Computed properties of CdZn3S3Se (Pmm2)

The starting structure is that of ZnS (F-43m), with 1/4 of the S replaced by Se and 1/4 of the Zn replaced by Cd in one ordered arrangement.

How was it computed?
r2SCAN: meta-GGA DFT (VASP), gave the structure
HSE06: hybrid DFT (VASP), at the r2SCAN geometry
PBEsol: plane-wave DFT (GPAW), relaxed for itself

Computing times, on virtual CPUs of a shared AMD EPYC server
Method | k-points | One run
r2SCAN (VASP) | 10×10×4 | not given
r2SCAN (GPAW) | 10×10×4 | 9 min on 8 CPUs
PBEsol (GPAW) | 10×10×4 | 4.6 min on 8 CPUs
TASK (VASP) | 10×10×4 | not given
revPBE0 (VASP) | 5×5×2 | not given
HSE06 (VASP) | 10×10×4 | not given
One run is the wall time to compute the 8-atom cell from scratch, at fixed geometry with those k-points, plus any analysis of its bands, orbitals and charges, which differs between methods. HSE06 (VASP) takes its exact exchange from every second k-point along each axis.

The formation energy's elemental references include the S8 molecule.

Where are the atoms?
data_CdZn3S3Se
_symmetry_space_group_name_H-M 'Pmm2'
_symmetry_Int_Tables_number 25
_cell_length_a 3.932
_cell_length_b 3.932
_cell_length_c 11.25
_cell_angle_alpha 90
_cell_angle_beta 90
_cell_angle_gamma 90
loop_
_atom_site_label
_atom_site_fract_x
_atom_site_fract_y
_atom_site_fract_z
S1 0 0.5 0.6253
S2 0.5 0 0.8553
S3 0 0.5 0.1383
Zn1 0.5 0.5 0.2528
Zn2 0 0 0.5095
Zn3 0.5 0.5 0.741
Se1 0.5 0 0.3812
Cd1 0 0 0.9967

Cd has 4 S at 2.53 Å.

What does the calculation predict?
Method | Band gap (eV) | Formation energy (eV/atom) | Volume per atom (Å³)
r2SCAN | 1.96 | −0.888 | 21.74
HSE06 | 2.58 | n/a | n/a
PBEsol | 1.40 | −0.730 | 21.25

In r2SCAN the gap is direct; the valence edge is mainly S p and Se p; the conduction edge is mainly Zn s and S s. revPBE0 typically makes a semiconductor's gap 0.6 eV too wide. The hybrid revPBE0 in the program VASP disagrees on the band gap, giving 3.33 eV.

What is known of its stability?
At 0 K, the machine-learned potential PET-OMAD-S finds no imaginary vibration in a supercell of 32 atoms.